Relaxed structures: CuSbS2

In CuSbS2, one S atom in 16 (3-fold site) was replaced by C, Si or Ge. All runs used one cell of 32 atoms, in which the atoms and the lattice relaxed.

CuSbS2 (Pnma), relaxed in r2SCAN+SOC:
{"group": "Pnma", "cell": {"a": 6.082, "b": 3.794, "c": 14.581}, "sites": [["Cu", "4c", 0.246, 0.75, 0.1738], ["S", "4c", 0.1211, 0.75, 0.3217], ["S", "4c", 0.1226, 0.25, 0.1001], ["Sb", "4c", 0.23, 0.25, 0.4333]]}

C substituting for S (3-fold site) in CuSbS2 (Pnma), 1 in 16, relaxed in r2SCAN:
32
Lattice="-6.0595 3.753 -0.035 6.062 3.7569 0.0156 -0.0574 3.7913 -14.5053" pbc="T T T"
Sb 1.443 8.393 -13.63
Sb 1.547 4.619 -13.495
C -0.668 8.305 -13.295
S -0.796 4.595 -12.858
Cu -1.459 9.838 -12.423
Cu -1.472 6.88 -12.136
S 2.316 6.529 -11.985
S -3.794 6.528 -11.939
S 5.254 6.514 -9.93
S -0.745 6.611 -9.933
Cu 1.538 6.543 -9.849
Cu -4.592 6.578 -9.821
S -3.813 4.683 -8.768
S 2.25 4.693 -8.691
Sb -1.429 4.675 -8.327
Sb -1.4 8.451 -8.281
Sb 1.34 2.829 -6.267
Sb 1.359 6.588 -6.277
S -2.331 6.557 -5.83
S 3.738 6.605 -5.774
S -5.376 4.709 -4.66
Cu -1.594 4.722 -4.671
Cu 4.461 4.684 -4.722
S 0.686 4.71 -4.635
S 3.744 4.866 -2.597
Cu -4.556 4.711 -2.515
Cu 1.5 4.721 -2.477
S -2.302 4.806 -2.51
S 0.683 6.613 -1.468
S 0.75 2.836 -1.404
Sb 4.313 3.081 -1.061
Sb -1.474 3.336 -0.41

C substituting for S (3-fold site) in CuSbS2 (Pnma), 1 in 16, relaxed in PBEsol:
32
Lattice="-5.989 3.7137 -0.0202 5.9899 3.7152 0.0159 -0.0418 3.7225 -14.0893" pbc="T T T"
Sb 1.452 8.318 -13.279
Sb 1.564 4.596 -13.205
C -0.666 8.221 -12.918
S -0.806 4.554 -12.539
Cu -1.419 9.726 -11.985
Cu -1.456 6.808 -11.764
S -3.729 6.463 -11.589
S 2.313 6.455 -11.62
S 5.194 6.431 -9.653
S -0.724 6.516 -9.616
Cu -4.541 6.489 -9.502
Cu 1.524 6.452 -9.521
S -3.776 4.618 -8.447
S 2.232 4.617 -8.39
Sb -1.358 4.599 -7.96
Sb -1.32 8.343 -7.927
Sb 1.295 2.764 -6.199
Sb 1.307 6.477 -6.207
S -2.271 6.47 -5.719
S 3.717 6.509 -5.664
Cu -1.536 4.648 -4.579
Cu 4.419 4.611 -4.599
S -5.309 4.615 -4.545
S 0.707 4.622 -4.505
S -2.284 4.775 -2.463
S 3.717 4.847 -2.489
Cu -4.507 4.62 -2.442
Cu 1.496 4.649 -2.375
S 0.732 2.765 -1.364
S 0.68 6.516 -1.354
Sb 4.227 3.046 -0.892
Sb -1.53 3.275 -0.424

C substituting for S (3-fold site) in CuSbS2 (Pnma), 1 in 16, relaxed in r2SCAN+SOC:
32
Lattice="-6.059 3.7516 -0.0331 6.0644 3.7603 0.0131 -0.0505 3.7936 -14.5243" pbc="T T T"
Sb 1.451 8.396 -13.648
Sb 1.554 4.62 -13.505
C -0.658 8.306 -13.309
S -0.787 4.594 -12.867
Cu -1.447 9.839 -12.436
Cu -1.457 6.876 -12.151
S -3.781 6.53 -11.951
S 2.327 6.534 -12.001
Cu 1.55 6.549 -9.865
S 5.266 6.517 -9.947
S -0.733 6.615 -9.948
Cu -4.581 6.58 -9.834
S -3.805 4.685 -8.784
S 2.258 4.698 -8.709
Sb -1.421 4.677 -8.345
Sb -1.393 8.455 -8.297
Sb 1.344 2.829 -6.271
Sb 1.363 6.589 -6.279
S -2.328 6.557 -5.834
S 3.741 6.607 -5.777
S -5.378 4.708 -4.663
Cu -1.598 4.722 -4.674
Cu 4.46 4.687 -4.73
S 0.683 4.71 -4.642
S 3.741 4.87 -2.606
Cu -4.561 4.717 -2.515
Cu 1.497 4.726 -2.484
S -2.304 4.808 -2.513
S 0.683 6.62 -1.479
S 0.75 2.844 -1.409
Sb 4.313 3.084 -1.072
Sb -1.472 3.337 -0.406

C substituting for S (3-fold site) in CuSbS2 (Pnma), 1 in 16, relaxed in HSE06:
32
Lattice="-6.0614 3.7818 -0.0005 6.0527 3.768 0.0295 -0.0383 3.7183 -14.4799" pbc="T T T"
Sb 1.471 8.282 -13.615
Sb 1.522 4.474 -13.485
C -0.66 8.247 -13.353
S -0.824 4.492 -12.933
Cu -1.592 9.743 -12.569
S 2.241 6.451 -11.983
Cu -1.607 7.1 -12.033
S -3.859 6.467 -11.886
S -0.803 6.646 -9.841
Cu 1.521 6.552 -9.782
S 5.178 6.565 -9.789
Cu -4.628 6.605 -9.718
S -3.82 4.686 -8.637
S 2.253 4.693 -8.574
Sb -1.438 4.702 -8.231
Sb -1.403 8.487 -8.173
Sb 1.362 2.8 -6.265
Sb 1.378 6.582 -6.263
S -2.328 6.55 -5.8
S 3.752 6.586 -5.781
S -5.301 4.69 -4.654
Cu 4.492 4.655 -4.701
Cu -1.57 4.692 -4.647
S 0.746 4.689 -4.65
Cu -4.501 4.713 -2.478
Cu 1.564 4.726 -2.489
S 3.829 4.851 -2.523
S -2.218 4.786 -2.414
S 0.714 6.618 -1.385
S 0.823 2.843 -1.321
Sb 4.381 3.042 -1.019
Sb -1.428 3.269 -0.464

Si substituting for S (3-fold site) in CuSbS2 (Pnma), 1 in 16, relaxed in r2SCAN:
32
Lattice="-6.1161 3.7526 0.007 6.1161 3.7526 -0.007 0.0164 3.7526 -14.5998" pbc="T T T"
Sb 1.73 8.443 -13.867
Sb 1.69 4.691 -13.565
Si -0.849 8.443 -13.326
S -0.727 4.691 -13.085
Cu 4.587 6.523 -12.06
Cu -1.53 6.611 -12.053
S -3.825 6.519 -12.017
S 2.291 6.615 -12.024
Cu -4.556 6.565 -9.856
S -0.726 6.565 -9.901
Cu 1.56 6.569 -9.863
S 5.39 6.569 -9.908
S 2.328 4.691 -8.779
S -3.799 4.691 -8.742
Sb -1.4 8.443 -8.281
Sb -1.417 4.691 -8.227
Sb 1.412 2.819 -6.32
Sb 1.412 6.563 -6.32
S -2.315 6.556 -5.824
S 3.801 6.578 -5.831
S -5.388 4.691 -4.695
Cu -1.542 4.691 -4.711
S 0.74 4.691 -4.667
Cu 4.547 4.691 -4.746
Cu -4.618 4.691 -2.552
S -2.332 4.691 -2.569
S 3.844 4.691 -2.616
Cu 1.604 4.691 -2.535
S 0.78 2.814 -1.462
S 0.78 6.568 -1.462
Sb -1.604 2.918 -0.866
Sb -1.604 6.463 -0.866

Si substituting for S (3-fold site) in CuSbS2 (Pnma), 1 in 16, relaxed in PBEsol:
32
Lattice="-6.0418 3.7232 -0.0009 6.0418 3.7232 0.0009 -0.002 3.7232 -14.2287" pbc="T T T"
Sb 1.711 8.377 -13.568
Sb 1.703 4.654 -13.323
Si -0.849 8.377 -12.915
S -0.745 4.654 -12.833
S -3.785 6.471 -11.719
Cu -1.526 6.495 -11.732
Cu 4.515 6.536 -11.731
S 2.257 6.561 -11.718
Cu -4.498 6.516 -9.579
S -0.713 6.505 -9.629
Cu 1.544 6.516 -9.578
S 5.328 6.526 -9.628
S -3.763 4.654 -8.475
S 2.291 4.654 -8.498
Sb -1.336 8.377 -7.967
Sb -1.349 4.654 -7.902
Sb 1.345 2.8 -6.27
Sb 1.345 6.508 -6.27
S -2.28 6.511 -5.735
S 3.762 6.521 -5.734
Cu 4.489 4.654 -4.65
S -5.336 4.654 -4.613
Cu -1.525 4.654 -4.639
S 0.728 4.654 -4.564
Cu -4.574 4.654 -2.502
S -2.324 4.654 -2.533
S 3.781 4.654 -2.54
Cu 1.551 4.654 -2.444
S 0.76 2.778 -1.399
S 0.76 6.53 -1.399
Sb -1.649 2.885 -0.787
Sb -1.649 6.423 -0.787

Si substituting for S (3-fold site) in CuSbS2 (Pnma), 1 in 16, relaxed in r2SCAN+SOC:
32
Lattice="-6.116 3.7537 0.0072 6.116 3.7537 -0.0072 0.0171 3.7537 -14.6106" pbc="T T T"
Sb 1.731 8.446 -13.878
Sb 1.691 4.692 -13.572
Si -0.846 8.446 -13.335
S -0.725 4.692 -13.09
Cu 4.59 6.524 -12.069
Cu -1.526 6.614 -12.062
S -3.821 6.521 -12.026
S 2.295 6.616 -12.033
Cu -4.552 6.567 -9.865
S -0.721 6.567 -9.911
Cu 1.564 6.571 -9.872
S 5.395 6.571 -9.919
S -3.796 4.692 -8.754
S 2.331 4.692 -8.789
Sb -1.399 8.446 -8.293
Sb -1.417 4.692 -8.239
Sb 1.412 2.82 -6.32
Sb 1.412 6.565 -6.32
S -2.316 6.558 -5.823
S 3.8 6.58 -5.83
S -5.392 4.692 -4.696
Cu -1.546 4.692 -4.712
S 0.735 4.692 -4.669
Cu 4.542 4.692 -4.747
Cu -4.621 4.692 -2.555
S -2.335 4.692 -2.57
S 3.84 4.692 -2.617
Cu 1.601 4.692 -2.538
S 0.778 2.815 -1.467
S 0.778 6.57 -1.467
Sb -1.604 2.92 -0.867
Sb -1.604 6.465 -0.867

Si substituting for S (3-fold site) in CuSbS2 (Pnma), 1 in 16, relaxed in HSE06:
32
Lattice="-6.1097 3.7557 0.0009 6.1097 3.7557 -0.0009 0.0019 3.7557 -14.666" pbc="T T T"
Sb 1.724 8.45 -13.925
Sb 1.664 4.695 -13.629
Si -0.879 8.45 -13.473
S -0.749 4.695 -13.189
S -3.892 6.533 -12.098
Cu 4.541 6.521 -12.091
Cu -1.569 6.624 -12.091
S 2.218 6.612 -12.099
Cu -4.584 6.572 -9.876
S -0.794 6.575 -9.894
Cu 1.526 6.573 -9.877
S 5.316 6.57 -9.895
S -3.809 4.695 -8.722
S 2.306 4.695 -8.735
Sb -1.422 8.45 -8.278
Sb -1.434 4.695 -8.25
Sb 1.412 2.82 -6.367
Sb 1.412 6.57 -6.367
S -2.312 6.566 -5.924
S 3.797 6.579 -5.925
S -5.317 4.695 -4.752
Cu -1.529 4.695 -4.772
Cu 4.576 4.695 -4.789
S 0.793 4.695 -4.732
Cu -4.6 4.695 -2.551
S -2.281 4.695 -2.566
Cu 1.628 4.695 -2.553
S 3.9 4.695 -2.604
S 0.789 2.824 -1.41
S 0.789 6.565 -1.41
Sb -1.595 2.917 -0.906
Sb -1.595 6.472 -0.906

Ge substituting for S (3-fold site) in CuSbS2 (Pnma), 1 in 16, relaxed in r2SCAN:
32
Lattice="-6.1202 3.759 0.0076 6.1202 3.759 -0.0076 0.0179 3.759 -14.6245" pbc="T T T"
Sb 1.736 8.458 -13.899
Sb 1.708 4.699 -13.595
Ge -0.879 8.458 -13.276
S -0.72 4.699 -13.147
S -3.834 6.525 -12.041
Cu -1.552 6.5 -12.016
S 2.286 6.631 -12.048
Cu 4.568 6.657 -12.023
Cu -4.549 6.575 -9.87
S -0.716 6.566 -9.899
Cu 1.571 6.582 -9.878
S 5.404 6.59 -9.907
S -3.792 4.699 -8.758
S 2.337 4.699 -8.801
Sb -1.4 8.458 -8.293
Sb -1.416 4.699 -8.216
Sb 1.417 2.823 -6.335
Sb 1.417 6.574 -6.335
S -2.312 6.57 -5.841
S 3.808 6.587 -5.848
Cu 4.559 4.699 -4.763
S -5.386 4.699 -4.709
Cu -1.538 4.699 -4.731
S 0.744 4.699 -4.685
Cu -4.622 4.699 -2.56
S -2.333 4.699 -2.591
S 3.846 4.699 -2.634
Cu 1.6 4.699 -2.547
S 0.778 2.82 -1.476
S 0.778 6.578 -1.476
Sb -1.611 2.916 -0.897
Sb -1.611 6.482 -0.897

Ge substituting for S (3-fold site) in CuSbS2 (Pnma), 1 in 16, relaxed in PBEsol:
32
Lattice="-6.045 3.7297 0.0003 6.045 3.7297 -0.0003 0.0009 3.7297 -14.2496" pbc="T T T"
Sb 1.719 8.392 -13.609
Sb 1.722 4.662 -13.356
S -0.739 4.662 -12.898
Ge -0.873 8.392 -12.843
Cu -1.549 6.382 -11.694
S -3.794 6.476 -11.744
S 2.251 6.578 -11.744
Cu 4.496 6.672 -11.694
Cu -4.487 6.524 -9.594
S -0.701 6.507 -9.625
Cu 1.558 6.529 -9.595
S 5.345 6.547 -9.626
S -3.753 4.662 -8.489
S 2.299 4.662 -8.519
Sb -1.338 8.392 -7.974
Sb -1.343 4.662 -7.893
Sb 1.349 2.805 -6.284
Sb 1.349 6.519 -6.284
S -2.278 6.525 -5.746
S 3.767 6.529 -5.746
Cu -1.523 4.662 -4.654
Cu 4.501 4.662 -4.664
S -5.332 4.662 -4.626
S 0.732 4.662 -4.581
S 3.783 4.662 -2.554
Cu -4.577 4.662 -2.507
S -2.325 4.662 -2.549
Cu 1.549 4.662 -2.458
S 0.758 2.785 -1.413
S 0.758 6.539 -1.413
Sb -1.655 2.884 -0.811
Sb -1.655 6.44 -0.811

Ge substituting for S (3-fold site) in CuSbS2 (Pnma), 1 in 16, relaxed in r2SCAN+SOC:
32
Lattice="-6.1199 3.7604 0.0081 6.1199 3.7604 -0.0081 0.0191 3.7604 -14.6358" pbc="T T T"
Sb 1.737 8.461 -13.908
Sb 1.71 4.7 -13.603
Ge -0.878 8.461 -13.286
S -0.718 4.7 -13.155
S 2.291 6.633 -12.057
S -3.829 6.529 -12.048
Cu -1.548 6.502 -12.025
Cu 4.572 6.66 -12.033
Cu -4.544 6.578 -9.879
S -0.71 6.569 -9.91
Cu 1.576 6.584 -9.887
S 5.41 6.592 -9.918
S -3.789 4.7 -8.77
S 2.34 4.7 -8.812
Sb -1.398 8.461 -8.304
Sb -1.414 4.7 -8.228
Sb 1.417 2.824 -6.335
Sb 1.417 6.577 -6.335
S -2.314 6.572 -5.84
S 3.806 6.589 -5.848
Cu 4.555 4.7 -4.764
S -5.389 4.7 -4.711
Cu -1.542 4.7 -4.733
S 0.74 4.7 -4.687
Cu -4.625 4.7 -2.563
S -2.336 4.7 -2.592
Cu 1.596 4.7 -2.55
S 3.841 4.7 -2.635
S 0.777 2.821 -1.48
S 0.777 6.58 -1.48
Sb -1.611 2.916 -0.9
Sb -1.611 6.485 -0.9

Ge substituting for S (3-fold site) in CuSbS2 (Pnma), 1 in 16, relaxed in HSE06:
32
Lattice="-6.1116 3.768 0.001 6.1116 3.768 -0.001 0.002 3.768 -14.6917" pbc="T T T"
Sb 1.714 8.478 -13.959
Sb 1.688 4.71 -13.657
Ge -0.931 8.478 -13.415
S -0.737 4.71 -13.255
S -3.903 6.551 -12.123
S 2.209 6.637 -12.124
Cu -1.601 6.481 -12.045
Cu 4.51 6.707 -12.046
Cu -4.572 6.592 -9.888
S -0.781 6.587 -9.89
Cu 1.539 6.596 -9.889
S 5.331 6.601 -9.891
S 2.313 4.71 -8.759
S -3.798 4.71 -8.741
Sb -1.423 8.478 -8.289
Sb -1.427 4.71 -8.243
Sb 1.417 2.828 -6.382
Sb 1.417 6.592 -6.382
S -2.307 6.592 -5.943
S 3.805 6.596 -5.944
S -5.309 4.71 -4.768
Cu -1.521 4.71 -4.799
S 0.801 4.71 -4.753
Cu 4.587 4.71 -4.803
Cu -4.603 4.71 -2.557
S -2.278 4.71 -2.594
Cu 1.622 4.71 -2.561
S 3.9 4.71 -2.622
S 0.787 2.835 -1.424
S 0.787 6.585 -1.424
Sb -1.602 2.921 -0.947
Sb -1.602 6.499 -0.947
